Relaxed structures: TiSiC2

In TiSiC2, every Ti atom was replaced by Zr or Hf. Each began in the structure of TiSiC2, and the atoms and the lattice relaxed within its symmetry.

TiSiC2 (R3m), relaxed in PBEsol (Quantum ESPRESSO):
{"group": "R3m", "cell": {"a": 3.168, "c": 15.985}, "sites": [["C", "3a", 0, 0, 0.5063], ["C", "3a", 0, 0, 0.9946], ["Si", "3a", 0, 0, 0.6252], ["Ti", "3a", 0, 0, 0.124]]}

TiSiC2 (R3m), relaxed in rev-vdW-DF2 (CP2K):
{"group": "R3m", "cell": {"a": 3.187, "c": 16.084}, "sites": [["C", "3a", 0, 0, 0.0055], ["C", "3a", 0, 0, 0.4936], ["Si", "3a", 0, 0, 0.3749], ["Ti", "3a", 0, 0, 0.876]]}

ZrSiC2 (R3m), relaxed in PBEsol (Quantum ESPRESSO):
{"group": "R3m", "cell": {"a": 3.284, "c": 16.87}, "sites": [["C", "3a", 0, 0, 0.5117], ["C", "3a", 0, 0, 0.9907], ["Si", "3a", 0, 0, 0.624], ["Zr", "3a", 0, 0, 0.1236]]}

ZrSiC2 (R3m), relaxed in rev-vdW-DF2 (CP2K):
{"group": "R3m", "cell": {"a": 3.309, "c": 17.0}, "sites": [["C", "3a", 0, 0, 0.5119], ["C", "3a", 0, 0, 0.9907], ["Si", "3a", 0, 0, 0.6238], ["Zr", "3a", 0, 0, 0.1236]]}

HfSiC2 (R3m), relaxed in PBEsol (Quantum ESPRESSO):
{"group": "R3m", "cell": {"a": 3.288, "c": 16.716}, "sites": [["C", "3a", 0, 0, 0.0086], ["C", "3a", 0, 0, 0.4892], ["Hf", "3a", 0, 0, 0.876], ["Si", "3a", 0, 0, 0.3762]]}

HfSiC2 (R3m), relaxed in rev-vdW-DF2 (CP2K):
{"group": "R3m", "cell": {"a": 3.302, "c": 16.73}, "sites": [["C", "3a", 0, 0, 0.0081], ["C", "3a", 0, 0, 0.4898], ["Hf", "3a", 0, 0, 0.8757], ["Si", "3a", 0, 0, 0.3764]]}

ZrSiC2 (R3m), held on the lattice of TiSiC2, relaxed in PBEsol (Quantum ESPRESSO):
{"group": "R3m", "cell": {"a": 3.168, "c": 15.985}, "sites": [["C", "3a", 0, 0, 0.0105], ["C", "3a", 0, 0, 0.4877], ["Si", "3a", 0, 0, 0.3745], ["Zr", "3a", 0, 0, 0.8773]]}

ZrSiC2 (R3m), held on the lattice of TiSiC2, relaxed in PBE (VASP):
{"group": "R3m", "cell": {"a": 3.192, "c": 16.109}, "sites": [["C", "3a", 0, 0, 0.0105], ["C", "3a", 0, 0, 0.4877], ["Si", "3a", 0, 0, 0.3747], ["Zr", "3a", 0, 0, 0.8771]]}

ZrSiC2 (R3m), held on the lattice of TiSiC2, relaxed in rev-vdW-DF2 (CP2K):
{"group": "R3m", "cell": {"a": 3.187, "c": 16.085}, "sites": [["C", "3a", 0, 0, 0.0107], ["C", "3a", 0, 0, 0.4874], ["Si", "3a", 0, 0, 0.3747], ["Zr", "3a", 0, 0, 0.8773]]}
